Crystal record: GaAl4N5 (R3m)

The starting structure is that of AlN (F-43m), with 1/5 of the Al replaced by Ga in one ordered arrangement.

We optimised the atoms and lattice with plane-wave PBE in VASP, keeping the symmetry. For comparison we relaxed it with the machine-learned potential SevenNet-0+D3(BJ).

Computing times, on virtual CPUs of a shared server
Method | k-points | One run
PBE (VASP) | 9×9×9 | 3 min on 1 CPU
r2SCAN (VASP) | 9×9×9 | 7.1 min on 2 CPUs
SevenNet-0+D3(BJ) | n/a | under 1 s on 1 CPU
One run is the wall time to compute the 10-atom cell from scratch, at fixed geometry with those k-points, plus any analysis of its bands, orbitals and charges, which differs between methods.

The crystal is trigonal (R3m). Its primitive cell in extended XYZ format, in Å:
10
Lattice="-3.1329 0 0 1.5664 -2.7132 0 1.5664 0.9044 12.7929" pbc="T T T"
N 1.566 -0.904 12.091
N 0 0 9.572
N 0 -1.809 7.036
N -1.566 -0.904 4.501
N 0 0 1.981
Al 1.566 -0.904 10.196
Al 0 0 7.665
Al 0 -1.809 5.129
Al -1.566 -0.904 2.593
Ga 0 0 0.003

Al has 4 N at 1.90 to 1.91 Å; Ga has 4 N at 1.94 to 1.98 Å.

At 0 K, PBE finds no imaginary vibration at the zone centre.

Property | PBE | SevenNet-0+D3(BJ)
Formation energy (eV/atom) | −1.201 | −1.350
Bulk modulus (GPa) | 189 | 204
Shear modulus (GPa) | 116 | 98